Relaxed structures: GeSi11

In GeSi11, every Si atom was replaced by Sn or Pb. Each began in the structure of GeSi11, and the atoms and the lattice relaxed within its symmetry.

GeSi11 (P31m), relaxed in PBEsol (VASP):
{"group": "P31m", "cell": {"a": 6.648, "c": 6.344}, "sites": [["Ge", "1a", 0, 0, 0.4362], ["Si", "1a", 0, 0, 0.0567], ["Si", "2b", "1/3", "2/3", 0.0641], ["Si", "2b", "1/3", "2/3", 0.4372], ["Si", "3c", 0, 0.3347, 0.9371], ["Si", "3c", 0, 0.3382, 0.5644]]}

GeSi11 (P31m), relaxed in SOGGA11 (VASP):
{"group": "P31m", "cell": {"a": 6.624, "c": 6.343}, "sites": [["Ge", "1a", 0, 0, 0.4344], ["Si", "1a", 0, 0, 0.055], ["Si", "2b", "1/3", "2/3", 0.0651], ["Si", "2b", "1/3", "2/3", 0.437], ["Si", "3c", 0, 0.3351, 0.9369], ["Si", "3c", 0, 0.3392, 0.5652]]}

GeSn11 (P31m), relaxed in PBEsol (VASP):
{"group": "P31m", "cell": {"a": 7.9, "c": 7.486}, "sites": [["Ge", "1a", 0, 0, 0.4391], ["Sn", "1a", 0, 0, 0.0828], ["Sn", "2b", "1/3", "2/3", 0.0591], ["Sn", "2b", "1/3", "2/3", 0.4375], ["Sn", "3c", 0, 0.3176, 0.558], ["Sn", "3c", 0, 0.3279, 0.9369]]}

GePb11 (P31m), relaxed in PBEsol (VASP):
{"group": "P31m", "cell": {"a": 8.293, "c": 7.923}, "sites": [["Ge", "1a", 0, 0, 0.4404], ["Pb", "1a", 0, 0, 0.0928], ["Pb", "2b", "1/3", "2/3", 0.0578], ["Pb", "2b", "1/3", "2/3", 0.4371], ["Pb", "3c", 0, 0.3114, 0.5565], ["Pb", "3c", 0, 0.3249, 0.9358]]}
